Relaxed structures: CuAsF5

In CuAsF5, one F atom in 20 (next to 1 As) was replaced by O, S or Cl. All runs used one cell of 28 atoms, in which the atoms and the lattice relaxed.

CuAsF5 (C2/c), spin-polarized, not the ground state, relaxed in r2SCAN+D3(BJ):
{"group": "C2/c", "cell": {"a": 6.803, "b": 7.783, "c": 7.116, "beta": 101.4}, "sites": [["As", "4e", 0, 0.4379, 0.75], ["Cu", "4a", 0, 0, 0], ["F", "4e", 0, 0.0759, 0.25], ["F", "8f", 0.1135, 0.2799, 0.6331], ["F", "8f", 0.2277, 0.4215, 0.9741]]}

CuAsF5 (C2/c), spin-polarized, not the ground state, relaxed in r2SCAN+D3(BJ)-ATM:
{"group": "C2/c", "cell": {"a": 6.819, "b": 7.808, "c": 7.126, "beta": 101.53}, "sites": [["As", "4e", 0, 0.4378, 0.75], ["Cu", "4a", 0, 0, 0], ["F", "4e", 0, 0.0748, 0.25], ["F", "8f", 0.1127, 0.2806, 0.6327], ["F", "8f", 0.2284, 0.4215, 0.9734]]}

O substituting for F (next to 1 As) in CuAsF5 (C2/c), 1 in 20, spin-polarized, not the ground state, relaxed in r2SCAN+D3(BJ):
28
Lattice="6.9158 -0.0622 -0.023 0.0748 -7.6596 0.0832 -2.0278 3.9202 -6.9526" pbc="T T T"
Cu 4.957 -3.775 -6.885
Cu 1.431 0.062 -6.904
F 3.288 0.632 -6.754
F -0.145 -3.138 -6.663
F -1.425 1.778 -6.072
F 2.069 -2.097 -5.968
As 4.561 0.466 -5.31
F 1.135 0.711 -5.171
As 1.105 -3.264 -5.095
F 4.607 -3.193 -5.136
F 3.675 1.675 -4.413
F 0.244 -1.964 -4.281
F -1.048 0.602 -3.672
F 2.399 -3.182 -3.621
Cu 4.206 -3.825 -3.413
Cu 0.772 0.169 -3.397
F 2.537 -0.551 -3.26
F -0.892 -4.355 -3.206
O 1.346 -5.76 -2.629
F 4.729 -1.662 -2.573
As 0.508 -4.556 -1.811
F 3.802 -4.452 -1.694
F 0.352 -0.601 -1.733
As 3.831 -0.434 -1.715
F 6.341 -5.639 -0.869
F 2.894 -1.659 -0.897
F 5.089 -0.632 -0.199
F 1.664 -4.456 -0.052

O substituting for F (next to 1 As) in CuAsF5 (C2/c), 1 in 20, spin-polarized, not the ground state, relaxed in rVV10:
28
Lattice="6.8344 -0.0689 0.0997 0.081 -7.8558 0.0935 -2.1305 4.029 -7.0982" pbc="T T T"
F -0.537 -0.521 -7.018
Cu 1.298 0.075 -6.981
Cu 4.764 -3.863 -6.893
F 3.196 0.642 -6.886
F -0.204 -3.217 -6.848
F -1.43 1.927 -6.179
F 2.017 -2.052 -5.982
As 4.44 0.556 -5.322
As 0.996 -3.266 -5.154
F 1.031 0.789 -5.241
F 4.471 -3.209 -5.125
F 3.489 1.804 -4.453
F 0.102 -1.922 -4.337
F 2.242 -3.314 -3.552
F 5.666 0.545 -3.573
F -0.87 -4.434 -3.365
Cu 4.102 -3.928 -3.389
F 2.524 -0.582 -3.35
Cu 0.7 0.148 -3.441
O 1.342 -5.978 -2.618
F 4.716 -1.796 -2.491
As 0.47 -4.736 -1.819
F 0.312 -0.663 -1.736
As 3.748 -0.526 -1.685
F 3.724 -4.62 -1.648
F 2.766 -1.792 -0.89
F 6.163 -5.88 -0.784
F 4.948 -0.63 -0.008

O substituting for F (next to 1 As) in CuAsF5 (C2/c), 1 in 20, spin-polarized, not the ground state, relaxed in r2SCAN+D3(BJ)-ATM:
28
Lattice="6.937 -0.0573 -0.0332 0.0692 -7.6857 0.0827 -2.0209 3.9317 -6.9548" pbc="T T T"
Cu 4.979 -3.784 -6.898
Cu 1.446 0.062 -6.911
F 3.301 0.636 -6.757
F -0.146 -3.148 -6.661
F -1.428 1.777 -6.078
F 2.074 -2.11 -5.98
As 4.582 0.471 -5.32
F 1.146 0.706 -5.177
As 1.112 -3.274 -5.1
F 4.625 -3.209 -5.147
F 3.698 1.678 -4.418
F 0.254 -1.976 -4.282
F -1.041 0.603 -3.68
F 2.415 -3.19 -3.632
Cu 4.221 -3.835 -3.421
Cu 0.78 0.173 -3.401
F 2.543 -0.55 -3.26
F 6.038 -4.428 -3.234
O 1.345 -5.778 -2.637
F 4.74 -1.659 -2.585
As 0.511 -4.574 -1.815
F 3.813 -4.458 -1.701
F 0.356 -0.593 -1.736
As 3.846 -0.434 -1.722
F 6.368 -5.647 -0.876
F 2.912 -1.656 -0.897
F 5.112 -0.63 -0.214
F 1.673 -4.469 -0.063

S substituting for F (next to 1 As) in CuAsF5 (C2/c), 1 in 20, spin-polarized, not the ground state, relaxed in rVV10 (doubtful):
28
Lattice="6.9381 -0.1003 0.1197 0.1183 -7.9169 0.1149 -2.1995 4.0867 -7.2168" pbc="T T T"
F 3.108 0.682 -7.076
F 2.866 3.487 -7.063
Cu 4.815 -3.895 -6.882
F -0.252 -3.169 -6.882
F -1.492 1.964 -6.202
F 2.022 -2.041 -6.074
As 1.032 -3.298 -5.308
F 0.989 0.574 -5.311
As 4.425 0.569 -5.349
F 4.6 -3.151 -5.129
F 3.416 1.871 -4.616
F 0.169 -1.985 -4.339
F 2.279 -3.484 -3.657
F 5.432 0.537 -3.706
Cu 0.604 -0.004 -3.538
F -0.869 -4.498 -3.376
Cu 4.203 -3.914 -3.445
F 2.922 -0.825 -3.383
S 1.705 -6.147 -2.514
F 4.977 -1.976 -2.352
As 3.921 -0.629 -1.801
F 3.762 -4.616 -1.727
As 0.298 -4.451 -1.712
F 0.263 -0.536 -1.734
F 2.839 -1.782 -0.933
F 6.249 -5.818 -0.785
F 1.576 -4.47 -0.022
Cu 3.463 -3.943 0.068

Cl substituting for F (next to 1 As) in CuAsF5 (C2/c), 1 in 20, spin-polarized, not the ground state, relaxed in r2SCAN+D3(BJ):
28
Lattice="6.8926 0.013 -0.0542 -0.0114 -8.1081 -0.1797 -1.9405 3.8939 -6.9123" pbc="T T T"
Cu 1.476 -0.102 -7.009
F -0.165 -3.585 -6.913
F 3.306 0.508 -6.797
F 1.991 -2.387 -6.291
F -1.364 1.607 -6.063
As 1.132 -3.606 -5.389
F 4.55 -3.597 -5.435
As 4.601 0.386 -5.301
F 1.108 0.351 -5.24
F 0.162 -2.412 -4.559
F 3.686 1.601 -4.462
F 2.418 -3.323 -3.901
Cu 4.175 -4.025 -3.651
F 5.835 0.491 -3.722
Cu 0.726 -0.205 -3.483
F 5.92 -4.747 -3.43
F 2.561 -0.773 -3.296
Cl 1.552 -5.973 -2.855
F 4.766 -1.815 -2.593
F 3.847 -4.456 -1.853
As 0.268 -4.549 -1.804
As 3.838 -0.575 -1.789
F 0.368 -0.743 -1.715
F 6.287 -5.783 -1.011
F 2.91 -1.757 -0.902
F 1.577 -4.591 -0.288
F 5.086 -0.639 -0.23
Cu 0.006 -0.057 -0.001

Cl substituting for F (next to 1 As) in CuAsF5 (C2/c), 1 in 20, spin-polarized, not the ground state, relaxed in rVV10:
28
Lattice="6.8555 0.0138 0.0526 -0.0145 -8.2967 -0.161 -2.0378 4.0023 -7.026" pbc="T T T"
Cu 1.359 -0.097 -7.063
F -0.217 -3.699 -7.029
Cu 4.818 3.962 -6.971
F 3.242 0.505 -6.892
F 1.935 -2.368 -6.277
F -1.357 1.742 -6.149
As 1.025 -3.618 -5.385
F 4.413 -3.578 -5.42
F 1.007 0.444 -5.284
As 4.524 0.487 -5.294
F 0.014 -2.368 -4.589
F 3.567 1.755 -4.495
F 2.278 -3.412 -3.773
Cu 4.095 -4.096 -3.616
F 5.693 0.492 -3.578
F -0.961 -4.817 -3.523
Cu 0.673 -0.204 -3.511
F 2.564 -0.753 -3.4
Cl 1.538 -6.157 -2.82
F 4.775 -1.934 -2.55
As 0.2 -4.717 -1.79
F 3.825 -4.647 -1.803
As 3.8 -0.658 -1.759
F 0.352 -0.812 -1.724
F 6.15 -6.013 -0.928
F 2.824 -1.888 -0.906
F 1.505 -4.687 -0.189
F 4.999 -0.633 -0.085

Cl substituting for F (next to 1 As) in CuAsF5 (C2/c), 1 in 20, spin-polarized, not the ground state, relaxed in r2SCAN+D3(BJ)-ATM:
28
Lattice="6.9091 0.0137 -0.0617 -0.012 -8.1387 -0.179 -1.9373 3.9091 -6.9157" pbc="T T T"
Cu 1.486 -0.1 -7.015
F -0.163 -3.598 -6.915
F 3.315 0.512 -6.801
F 1.997 -2.397 -6.302
F -1.369 1.609 -6.067
As 1.143 -3.617 -5.397
F 4.569 -3.618 -5.442
As 4.616 0.388 -5.31
F 1.117 0.346 -5.244
F 0.173 -2.426 -4.561
F 3.703 1.599 -4.464
F 2.434 -3.334 -3.914
Cu 4.19 -4.039 -3.657
F 5.857 0.491 -3.737
Cu 0.732 -0.204 -3.486
F 5.932 -4.765 -3.432
F 2.564 -0.777 -3.294
Cl 1.554 -5.991 -2.864
F 4.774 -1.817 -2.601
F 3.854 -4.464 -1.859
As 0.273 -4.567 -1.806
As 3.848 -0.579 -1.794
F 0.37 -0.737 -1.717
F 6.31 -5.798 -1.016
F 2.923 -1.759 -0.901
F 1.586 -4.606 -0.294
F 5.103 -0.639 -0.24
Cu 0.006 -0.057 -0.001
